Relaxed structures: TiNbAl2

In TiNbAl2, every Ti atom was replaced by Ni, Cu or Mo. Each began in the structure of TiNbAl2, and the atoms and the lattice relaxed within its symmetry.

TiNbAl2 (P4/mmm), relaxed in LDA (ABINIT):
{"group": "P4/mmm", "cell": {"a": 3.914, "c": 4.064}, "sites": [["Al", "2e", 0, 0.5, 0.5], ["Nb", "1c", 0.5, 0.5, 0], ["Ti", "1a", 0, 0, 0]]}

TiNbAl2 (P4/mmm), relaxed in OFR2 (VASP):
{"group": "P4/mmm", "cell": {"a": 3.962, "c": 4.091}, "sites": [["Al", "2e", 0, 0.5, 0.5], ["Nb", "1c", 0.5, 0.5, 0], ["Ti", "1a", 0, 0, 0]]}

TiNbAl2 (P4/mmm), relaxed in LAK (VASP):
{"group": "P4/mmm", "cell": {"a": 4.019, "c": 4.139}, "sites": [["Al", "2e", 0, 0.5, 0.5], ["Nb", "1c", 0.5, 0.5, 0], ["Ti", "1a", 0, 0, 0]]}

NiNbAl2 (P4/mmm), relaxed in PBEsol (VASP):
{"group": "P4/mmm", "cell": {"a": 3.907, "c": 3.725}, "sites": [["Al", "2e", 0, 0.5, 0.5], ["Nb", "1c", 0.5, 0.5, 0], ["Ni", "1a", 0, 0, 0]]}

NiNbAl2 (P4/mmm), relaxed in LDA (ABINIT):
{"group": "P4/mmm", "cell": {"a": 3.87, "c": 3.692}, "sites": [["Al", "2e", 0, 0.5, 0.5], ["Nb", "1c", 0.5, 0.5, 0], ["Ni", "1a", 0, 0, 0]]}

NiNbAl2 (P4/mmm), relaxed in OFR2 (VASP):
{"group": "P4/mmm", "cell": {"a": 3.9, "c": 3.734}, "sites": [["Al", "2e", 0, 0.5, 0.5], ["Nb", "1c", 0.5, 0.5, 0], ["Ni", "1a", 0, 0, 0]]}

CuNbAl2 (P4/mmm), relaxed in LDA (ABINIT):
{"group": "P4/mmm", "cell": {"a": 3.91, "c": 3.708}, "sites": [["Al", "2e", 0, 0.5, 0.5], ["Cu", "1a", 0, 0, 0], ["Nb", "1c", 0.5, 0.5, 0]]}

CuNbAl2 (P4/mmm), relaxed in OFR2 (VASP):
{"group": "P4/mmm", "cell": {"a": 3.945, "c": 3.747}, "sites": [["Al", "2e", 0, 0.5, 0.5], ["Cu", "1a", 0, 0, 0], ["Nb", "1c", 0.5, 0.5, 0]]}

CuNbAl2 (P4/mmm), relaxed in LAK (VASP):
{"group": "P4/mmm", "cell": {"a": 3.999, "c": 3.795}, "sites": [["Al", "2e", 0, 0.5, 0.5], ["Cu", "1a", 0, 0, 0], ["Nb", "1c", 0.5, 0.5, 0]]}

CuNbAl2 (P4/mmm), relaxed in HSE06 (VASP):
{"group": "P4/mmm", "cell": {"a": 3.975, "c": 3.745}, "sites": [["Al", "2e", 0, 0.5, 0.5], ["Cu", "1a", 0, 0, 0], ["Nb", "1c", 0.5, 0.5, 0]]}

MoNbAl2 (P4/mmm), unstable to distortion according to a learned potential, relaxed in PBEsol (VASP):
{"group": "P4/mmm", "cell": {"a": 3.877, "c": 4.173}, "sites": [["Al", "2e", 0, 0.5, 0.5], ["Mo", "1a", 0, 0, 0], ["Nb", "1c", 0.5, 0.5, 0]]}

MoNbAl2 (P4/mmm), unstable to distortion according to a learned potential, relaxed in LDA (ABINIT):
{"group": "P4/mmm", "cell": {"a": 3.848, "c": 4.138}, "sites": [["Al", "2e", 0, 0.5, 0.5], ["Mo", "1a", 0, 0, 0], ["Nb", "1c", 0.5, 0.5, 0]]}

MoNbAl2 (P4/mmm), unstable to distortion according to a learned potential, relaxed in OFR2 (VASP):
{"group": "P4/mmm", "cell": {"a": 3.882, "c": 4.172}, "sites": [["Al", "2e", 0, 0.5, 0.5], ["Mo", "1a", 0, 0, 0], ["Nb", "1c", 0.5, 0.5, 0]]}

CuNbAl2 (P4/mmm), held on the lattice of TiNbAl2, relaxed in r2SCAN (VASP):
{"group": "P4/mmm", "cell": {"a": 3.98, "c": 4.107}, "sites": [["Al", "2e", 0, 0.5, 0.5], ["Cu", "1a", 0, 0, 0], ["Nb", "1c", 0.5, 0.5, 0]]}

CuNbAl2 (P4/mmm), held on the lattice of TiNbAl2, relaxed in PBEsol (VASP):
{"group": "P4/mmm", "cell": {"a": 3.955, "c": 4.09}, "sites": [["Al", "2e", 0, 0.5, 0.5], ["Cu", "1a", 0, 0, 0], ["Nb", "1c", 0.5, 0.5, 0]]}

CuNbAl2 (P4/mmm), held on the lattice of TiNbAl2, relaxed in LDA (ABINIT):
{"group": "P4/mmm", "cell": {"a": 3.914, "c": 4.064}, "sites": [["Al", "2e", 0, 0.5, 0.5], ["Cu", "1a", 0, 0, 0], ["Nb", "1c", 0.5, 0.5, 0]]}

CuNbAl2 (P4/mmm), held on the lattice of TiNbAl2, relaxed in OFR2 (VASP):
{"group": "P4/mmm", "cell": {"a": 3.962, "c": 4.091}, "sites": [["Al", "2e", 0, 0.5, 0.5], ["Cu", "1a", 0, 0, 0], ["Nb", "1c", 0.5, 0.5, 0]]}
